Cu5HgSbO6 (P-31c)

This crystal was modelled from Ag5HgSbO6 (P-31c) by replacing Ag by Cu.

PBE: plane-wave DFT (VASP), gave the structure
SevenNet-0: machine-learned potential, relaxed for itself

Computing times, on virtual CPUs of a shared server
Method | k-points | One run
PBE (VASP) | 6×6×3 | 3.7 min on 8 CPUs
TPSS (VASP) | 6×6×3 | 12 min on 16 CPUs
SevenNet-0 | n/a | under 1 s on 1 CPU
One run is the wall time to compute the 26-atom cell from scratch, at fixed geometry with those k-points, plus any analysis of its bands, orbitals and charges, which differs between methods.

The density of states is a broadened average over interpolated bands, and can be 20% or more from the value at the Fermi level itself.

{"space_group": "P-31c (No. 163)", "abc_angstrom": [5.792, 5.792, 11.424], "angles": [90, 90, 120], "sites": [["O", "12i", 0.3703, 0.0491, 0.3551], ["Cu", "4e", 0, 0, 0.1188], ["Cu", "6g", 0, 0.5, 0], ["Sb", "2d", 0.6667, 0.3333, 0.25], ["Hg", "2c", 0.3333, 0.6667, 0.25]]}

Property | PBE | SevenNet-0
Formation energy (eV/atom) | −0.600 | −0.636
Volume per atom (Å³) | 12.76 | 12.61
Bulk modulus (GPa) | n/a | 126
Density of states within 0.4 eV of E_F (states/eV per atom) | 0.18 | n/a

It has no band gap in PBE, and the states at the Fermi level are mainly Cu d and O p. In Quantum ESPRESSO, PBE gives a formation energy of −0.551 eV/atom.

At 0 K, SevenNet-0 finds no imaginary vibration at the zone centre.